Crystal record: WTi2O6 (P-31m)

The starting structure is a calculated one from the Alexandria database (agm005709429).

Method
Structure relaxed by r2SCAN in our DFT code. Also run on that structure: the hybrid HSE06 (our DFT code). Relaxed separately: PBEsol (our DFT code) and the machine-learned potential PET-OMat-S.

Computing times, on virtual CPUs of a shared AMD EPYC server
Method | k-points | One run
r2SCAN (our DFT code) | 8×8×8 | 53 s on 1 CPU
r2SCAN (VASP) | 8×8×8 | not given
PBEsol (our DFT code) | 8×8×8 | 33 s on 1 CPU
r2SCAN (our DFT code, second run) | 8×8×8 | 39 s on 1 CPU
HSEsol (our DFT code) | 4×4×4 | 47 s on 2 CPUs
HSE06 (our DFT code) | 8×8×8 | 54 s on 8 CPUs
PET-OMat-S | n/a | under 1 s on 1 CPU
One run is the wall time to compute the 9-atom cell from scratch, at fixed geometry with those k-points, plus any analysis of its bands, orbitals and charges, which differs between methods.

r2SCAN tends to overstate a metal's moments. HSE06 tends to make a metal's bands too wide and its moments too large, so a GGA is often nearer to measurement. The density of states is a broadened average over interpolated bands, and can be 20% or more from the value at the Fermi level itself. The spins were started parallel, and another order may lie lower.

Structure
The crystal is trigonal (P-31m). Its primitive cell in fractional coordinates:
a, b, c = 4.975, 4.975, 4.393 Å; α, β, γ = 90°, 90°, 120°
O 0.3267 0 0.2444
O 0.6733 0 0.7556
O 0 0.3267 0.2444
O 0 0.6733 0.7556
O 0.6733 0.6733 0.2444
O 0.3267 0.3267 0.7556
Ti 0.3333 0.6667 0
Ti 0.6667 0.3333 0
W 0 0 0.5

Properties
Property | Method and value
Formation energy (eV/atom) | r2SCAN gives −2.821, PBEsol gives −2.663
Spin moment per atom (μB) | r2SCAN gives 0.22, HSE06 gives 0.22, PBEsol gives 0.18
Volume per atom (Å³) | r2SCAN gives 10.46, PBEsol gives 10.36, PET-OMat-S gives 11.07
Bulk modulus (GPa) | PBEsol gives 251, PET-OMat-S gives 214
Density of states at E_F (states/eV per atom) | r2SCAN gives 0.34, HSE06 gives 0.19, PBEsol gives 0.53
Shear modulus (GPa) | PBEsol gives 120, PET-OMat-S gives 77

It has no band gap in r2SCAN, and the states at the Fermi level are mainly Ti d and W d. It has none in HSE06 either.

Stability
At 0 K, PBEsol finds no imaginary vibration at the zone centre, though PET-OMat-S finds it unstable, with imaginary vibration at the zone centre (down to 54i cm⁻¹).